Relaxed structures: In2SbBi

Films of In2SbBi with (11-20) faces were cut to different thicknesses. Each has the bulk's composition, and bare surfaces. Indices refer to the conventional cell of the ordered crystal (R3m). On the cubic axes of the simpler crystal in which Sb and Bi aren't told apart, (11-20) is of the type {110}. The in-plane lattice was held at the bulk's, and all atoms relaxed.

In2SbBi (R3m), relaxed in PBE (Quantum ESPRESSO):
{"group": "R3m", "cell": {"a": 4.769, "c": 23.368}, "sites": [["Bi", "3a", 0, 0, 0.6247], ["In", "3a", 0, 0, 0.002], ["In", "3a", 0, 0, 0.498], ["Sb", "3a", 0, 0, 0.1253]]}

The (11-20) surface of In2SbBi (R3m), 4.8 Å film, relaxed in PBE (Quantum ESPRESSO):
8
Lattice="8.2616 -0.0003 0 -2.7531 7.7886 0 0 0 15.3838" pbc="T T F"
Bi -1.177 6.67 6.09
Sb 4.342 2.775 6.241
In 3.939 0.149 7.336
In 6.666 4.036 7.362
In 8.042 0.141 8.022
In 2.563 4.043 8.048
Sb 2.966 6.669 9.143
Bi 0.2 2.776 9.294

The (11-20) surface of In2SbBi (R3m), 7.2 Å film, relaxed in PBE (Quantum ESPRESSO):
12
Lattice="8.2616 -0.0003 0 -2.7531 7.7886 0 0 0 17.7677" pbc="T T F"
Bi -1.43 6.861 6.176
Sb 4.097 2.938 6.28
In 3.936 0.164 6.998
In 6.655 4.031 6.967
Bi 0.234 2.753 8.884
In 3.081 3.733 8.884
Sb 2.962 6.669 8.884
In -2.496 7.534 8.884
In 3.936 0.164 10.77
In 6.655 4.031 10.801
Sb 4.097 2.938 11.488
Bi -1.43 6.861 11.592

The (11-20) surface of In2SbBi (R3m), 9.5 Å film, relaxed in PBE (Quantum ESPRESSO):
16
Lattice="8.2616 -0.0003 0 -2.7531 7.7886 0 0 0 20.1515" pbc="T T F"
Bi -1.392 6.829 6.075
Sb 4.115 2.928 6.272
In 3.866 0.195 7.125
In 6.608 4.08 7.11
In -2.65 7.664 8.624
In 2.943 3.814 8.75
Bi 0.144 2.82 9.05
Sb 2.891 6.718 8.978
Bi -1.232 6.714 11.102
Sb 4.268 2.823 11.174
In 1.567 7.708 11.401
In -1.273 3.77 11.528
In 7.984 0.185 13.041
In 2.489 4.089 13.026
Sb 2.739 6.822 13.88
Bi -0.015 2.935 14.077
